Relaxed structures: In3Ga2As3Sb2

Films of In3Ga2As3Sb2 with (010) faces were cut to different thicknesses. Each has the bulk's composition, and bare surfaces. Indices refer to the conventional cell of the ordered crystal (Imm2). On the tetragonal axes of the simpler crystal in which Ga and In aren't told apart, (010) is of the type {100}. The in-plane lattice was held at the bulk's, and all atoms relaxed.

The (010) surface of In3Ga2As3Sb2 (Imm2), 4.3 Å film, relaxed in r2SCAN:
20
Lattice="4.3218 0 0 0 30.5542 0 0 0 15.1641" pbc="T T F"
Sb 2.161 9.1 5.793
Sb 2.161 27.194 5.823
As 2.161 2.993 6.298
As 2.161 21.124 6.53
As 2.161 14.835 6.753
In 0 7.815 6.965
In 0 1.823 7.179
In 0 26.149 7.225
Ga 0 20.147 7.386
Ga 2.161 29.228 7.458
Ga 0 13.951 7.706
Ga 2.161 4.87 7.778
In 2.161 10.872 7.939
In 2.161 17.1 7.985
In 2.161 23.092 8.199
As 0 30.112 8.412
As 0 5.847 8.634
As 0 18.27 8.866
Sb 0 11.916 9.341
Sb 0 24.377 9.372

The (010) surface of In3Ga2As3Sb2 (Imm2), 4.3 Å film, relaxed in PBEsol:
20
Lattice="4.3112 0 0 0 30.3478 0 0 0 15.1641" pbc="T T F"
Sb 2.156 9.038 5.792
Sb 2.156 27.002 5.818
As 2.156 2.967 6.282
As 2.156 20.984 6.512
As 2.156 14.728 6.727
In 0 7.774 6.983
In 0 1.807 7.185
In 0 25.98 7.233
Ga 0 20.017 7.39
Ga 2.156 29.029 7.463
Ga 0 13.855 7.701
Ga 2.156 4.843 7.774
In 2.156 10.807 7.932
In 2.156 16.981 7.979
In 2.156 22.948 8.181
As 0 29.902 8.437
As 0 5.81 8.652
As 0 18.141 8.882
Sb 0 11.828 9.346
Sb 0 24.212 9.372

The (010) surface of In3Ga2As3Sb2 (Imm2), 6.5 Å film, relaxed in r2SCAN:
30
Lattice="4.3218 0 0 0 30.5542 0 0 0 17.3283" pbc="T T F"
Sb 2.161 9.092 6.066
Sb 2.161 27.913 6.193
As 2.161 15.322 6.299
As 2.161 21.043 6.308
As 2.161 3.227 6.385
In 0 1.848 6.914
In 0 7.568 6.867
Ga 0 14.179 6.912
In 0 26.321 6.852
Ga 0 19.931 6.962
Ga 2.161 4.252 8.664
As 0 5.638 8.664
In 2.161 10.341 8.664
Sb 0 12.177 8.664
In 2.161 16.584 8.664
As 0 18.162 8.664
In 2.161 22.331 8.664
Sb 0 24.151 8.664
Ga 2.161 29.018 8.664
As 0 30.409 8.664
In 0 1.848 10.414
Ga 0 14.179 10.416
Ga 0 19.931 10.366
In 0 7.568 10.461
In 0 26.321 10.476
As 2.161 3.227 10.943
As 2.161 15.322 11.029
As 2.161 21.043 11.02
Sb 2.161 27.913 11.135
Sb 2.161 9.092 11.263

The (010) surface of In3Ga2As3Sb2 (Imm2), 6.5 Å film, relaxed in PBEsol:
30
Lattice="4.3112 0 0 0 30.3478 0 0 0 17.3283" pbc="T T F"
Sb 2.156 9.043 6.066
Sb 2.156 27.741 6.194
As 2.156 15.219 6.298
As 2.156 20.914 6.305
As 2.156 3.221 6.376
In 0 1.841 6.935
In 0 7.519 6.89
Ga 0 14.09 6.929
In 0 26.161 6.89
Ga 0 19.814 6.984
Ga 2.156 4.191 8.664
As 0 5.584 8.664
In 2.156 10.226 8.664
Sb 0 12.075 8.664
In 2.156 16.455 8.664
As 0 18.024 8.664
In 2.156 22.154 8.664
Sb 0 23.978 8.664
Ga 2.156 28.797 8.664
As 0 30.192 8.664
Ga 0 19.814 10.344
In 0 1.841 10.393
In 0 7.519 10.438
Ga 0 14.09 10.399
In 0 26.161 10.438
As 2.156 3.221 10.953
As 2.156 15.219 11.03
As 2.156 20.914 11.023
Sb 2.156 27.741 11.134
Sb 2.156 9.043 11.262

The (010) surface of In3Ga2As3Sb2 (Imm2), 8.7 Å film, relaxed in r2SCAN:
40
Lattice="4.3218 0 0 0 30.5542 0 0 0 19.4924" pbc="T T F"
Sb 2.161 9.034 6.037
Sb 2.161 27.94 6.099
As 2.161 20.948 6.233
As 2.161 15.372 6.294
As 2.161 3.257 6.446
In 0 26.413 6.908
Ga 0 14.281 6.995
Ga 0 19.934 7.036
In 0 1.931 7.109
In 0 7.639 7.072
In 2.161 10.531 8.447
In 2.161 22.461 8.412
Ga 2.161 29.085 8.508
Ga 2.161 4.379 8.631
In 2.161 16.704 8.59
Sb 0 24.227 8.633
Sb 0 12.303 8.741
As 0 30.424 8.711
As 0 5.712 8.828
As 0 18.244 8.788
As 2.161 2.967 10.705
As 2.161 20.989 10.664
As 2.161 15.147 10.782
Sb 2.161 27.58 10.751
In 0 1.427 10.903
Sb 2.161 8.95 10.859
Ga 0 19.656 10.862
Ga 0 13.808 10.985
In 0 25.808 11.046
In 0 7.184 11.08
In 2.161 17.208 12.384
In 2.161 22.916 12.421
Ga 2.161 4.657 12.456
Ga 2.161 29.558 12.497
In 2.161 11.136 12.584
As 0 18.534 13.047
As 0 0.095 13.198
As 0 5.671 13.26
Sb 0 12.663 13.394
Sb 0 24.311 13.456

The (010) surface of In3Ga2As3Sb2 (Imm2), 8.7 Å film, relaxed in PBEsol:
40
Lattice="4.3112 0 0 0 30.3478 0 0 0 19.4924" pbc="T T F"
Sb 2.156 8.976 6.037
Sb 2.156 27.742 6.1
As 2.156 20.822 6.227
As 2.156 15.28 6.296
As 2.156 3.233 6.438
In 0 26.237 6.946
Ga 0 14.196 7.018
In 0 1.921 7.139
In 0 7.606 7.102
Ga 0 19.817 7.051
In 2.156 10.455 8.439
In 2.156 22.304 8.416
Ga 2.156 28.873 8.505
Ga 2.156 4.346 8.624
In 2.156 16.587 8.597
Sb 0 24.057 8.661
As 0 30.201 8.721
As 0 5.668 8.837
Sb 0 12.212 8.751
As 0 18.119 8.798
As 2.156 2.945 10.694
As 2.156 20.842 10.656
Sb 2.156 27.386 10.742
Sb 2.156 8.883 10.832
As 2.156 15.028 10.772
In 0 1.413 10.895
Ga 0 19.52 10.869
Ga 0 13.699 10.988
In 0 7.13 11.076
In 0 25.629 11.053
Ga 2.156 4.643 12.441
In 2.156 17.095 12.354
In 2.156 22.78 12.39
In 2.156 11.063 12.547
Ga 2.156 29.37 12.475
As 0 18.406 13.054
As 0 0.106 13.197
As 0 5.648 13.265
Sb 0 12.568 13.392
Sb 0 24.15 13.456
